Relaxed structures: SnGe

In SnGe, one Ge atom in 12 (site 1 of 3) was replaced by P, Sb or Pb. All runs used one cell of 24 atoms, in which the atoms and the lattice relaxed.

SnGe (P3m1), relaxed in r2SCAN+rVV10 (VASP):
{"group": "P3m1", "cell": {"a": 4.317, "c": 10.687}, "sites": [["Ge", "1a", 0, 0, 0.7455], ["Ge", "1b", "1/3", "2/3", 0.6784], ["Ge", "1c", "2/3", "1/3", 0.0773], ["Sn", "1a", 0, 0, 0.9942], ["Sn", "1b", "1/3", "2/3", 0.4309], ["Sn", "1c", "2/3", "1/3", 0.3238]]}

P substituting for Ge (site 1 of 3) in SnGe (P3m1), 1 in 12, relaxed in r2SCAN (VASP):
{"group": "P3m1", "cell": {"a": 8.697, "c": 10.653}, "sites": [["Ge", "1b", "1/3", "2/3", 0.6852], ["Ge", "1c", "2/3", "1/3", 0.7409], ["Ge", "3d", 0.1647, 0.3293, 0.7441], ["Ge", "3d", 0.3317, 0.1658, 0.6772], ["Ge", "3d", 0.5015, 0.0029, 0.0794], ["P", "1a", 0, 0, 0.0767], ["Sn", "1a", 0, 0, 0.3209], ["Sn", "1b", "1/3", "2/3", 0.4352], ["Sn", "1c", "2/3", "1/3", 0.9914], ["Sn", "3d", 0.0021, 0.501, 0.3271], ["Sn", "3d", 0.1666, 0.3332, 0.9942], ["Sn", "3d", 0.333, 0.1665, 0.4279]]}

P substituting for Ge (site 1 of 3) in SnGe (P3m1), 1 in 12, relaxed in PBEsol (GPAW):
{"group": "P3m1", "cell": {"a": 8.649, "c": 10.638}, "sites": [["Ge", "1b", "1/3", "2/3", 0.6865], ["Ge", "1c", "2/3", "1/3", 0.7409], ["Ge", "3d", 0.1647, 0.3294, 0.7442], ["Ge", "3d", 0.3321, 0.1661, 0.6773], ["Ge", "3d", 0.5014, 0.0028, 0.0793], ["P", "1a", 0, 0, 0.0764], ["Sn", "1a", 0, 0, 0.3198], ["Sn", "1b", "1/3", "2/3", 0.4368], ["Sn", "1c", "2/3", "1/3", 0.9909], ["Sn", "3d", 0.0025, 0.5012, 0.3265], ["Sn", "3d", 0.1664, 0.3327, 0.9938], ["Sn", "3d", 0.3329, 0.1665, 0.4285]]}

Sb substituting for Ge (site 1 of 3) in SnGe (P3m1), 1 in 12, relaxed in r2SCAN (VASP):
{"group": "P3m1", "cell": {"a": 8.774, "c": 10.742}, "sites": [["Ge", "1b", "1/3", "2/3", 0.6775], ["Ge", "1c", "2/3", "1/3", 0.7444], ["Ge", "3d", 0.1668, 0.3336, 0.7391], ["Ge", "3d", 0.336, 0.168, 0.6798], ["Ge", "3d", 0.5016, 0.0032, 0.0787], ["Sb", "1a", 0, 0, 0.0815], ["Sn", "1a", 0, 0, 0.3467], ["Sn", "1b", "1/3", "2/3", 0.4301], ["Sn", "1c", "2/3", "1/3", 0.9918], ["Sn", "3d", 0.0023, 0.5011, 0.3256], ["Sn", "3d", 0.1757, 0.3515, 0.9874], ["Sn", "3d", 0.3412, 0.1706, 0.432]]}

Sb substituting for Ge (site 1 of 3) in SnGe (P3m1), 1 in 12, relaxed in PBEsol (GPAW):
{"group": "P3m1", "cell": {"a": 8.725, "c": 10.723}, "sites": [["Ge", "1b", "1/3", "2/3", 0.6785], ["Ge", "1c", "2/3", "1/3", 0.7445], ["Ge", "3d", 0.1666, 0.3333, 0.7392], ["Ge", "3d", 0.3361, 0.168, 0.6799], ["Ge", "3d", 0.5017, 0.0033, 0.0786], ["Sb", "1a", 0, 0, 0.0816], ["Sn", "1a", 0, 0, 0.346], ["Sn", "1b", "1/3", "2/3", 0.4315], ["Sn", "1c", "2/3", "1/3", 0.9914], ["Sn", "3d", 0.0027, 0.5014, 0.325], ["Sn", "3d", 0.1756, 0.3512, 0.987], ["Sn", "3d", 0.3416, 0.1708, 0.4325]]}

Pb substituting for Ge (site 1 of 3) in SnGe (P3m1), 1 in 12, relaxed in r2SCAN (VASP):
{"group": "P3m1", "cell": {"a": 8.743, "c": 10.797}, "sites": [["Ge", "1b", "1/3", "2/3", 0.6715], ["Ge", "1c", "2/3", "1/3", 0.749], ["Ge", "3d", 0.1684, 0.3367, 0.7419], ["Ge", "3d", 0.337, 0.1685, 0.6799], ["Ge", "3d", 0.5001, 0.0002, 0.0764], ["Pb", "1a", 0, 0, 0.0829], ["Sn", "1a", 0, 0, 0.3463], ["Sn", "1b", "1/3", "2/3", 0.4262], ["Sn", "1c", "2/3", "1/3", 0.995], ["Sn", "3d", 0.0005, 0.5002, 0.3223], ["Sn", "3d", 0.1742, 0.3484, 0.9887], ["Sn", "3d", 0.3407, 0.1703, 0.4337]]}

Pb substituting for Ge (site 1 of 3) in SnGe (P3m1), 1 in 12, relaxed in PBEsol (GPAW):
{"group": "P3m1", "cell": {"a": 8.696, "c": 10.782}, "sites": [["Ge", "1b", "1/3", "2/3", 0.6723], ["Ge", "1c", "2/3", "1/3", 0.7492], ["Ge", "3d", 0.1683, 0.3366, 0.7414], ["Ge", "3d", 0.3372, 0.1686, 0.6805], ["Ge", "3d", 0.5001, 0.0002, 0.0764], ["Pb", "1a", 0, 0, 0.0831], ["Sn", "1a", 0, 0, 0.3457], ["Sn", "1b", "1/3", "2/3", 0.4274], ["Sn", "1c", "2/3", "1/3", 0.9946], ["Sn", "3d", 0.0006, 0.5003, 0.3217], ["Sn", "3d", 0.1741, 0.3483, 0.9878], ["Sn", "3d", 0.3414, 0.1707, 0.4347]]}

Pb substituting for Ge (site 1 of 3) in SnGe (P3m1), 1 in 12, relaxed in r2SCAN+rVV10 (VASP):
{"group": "P3m1", "cell": {"a": 8.709, "c": 10.769}, "sites": [["Ge", "1b", "1/3", "2/3", 0.6717], ["Ge", "1c", "2/3", "1/3", 0.7494], ["Ge", "3d", 0.1682, 0.3365, 0.7417], ["Ge", "3d", 0.3372, 0.1686, 0.68], ["Ge", "3d", 0.5, 0, 0.0762], ["Pb", "1a", 0, 0, 0.0839], ["Sn", "1a", 0, 0, 0.3471], ["Sn", "1b", "1/3", "2/3", 0.4264], ["Sn", "1c", "2/3", "1/3", 0.9952], ["Sn", "3d", 0.0007, 0.5003, 0.3219], ["Sn", "3d", 0.1739, 0.3478, 0.9885], ["Sn", "3d", 0.3413, 0.1706, 0.4338]]}
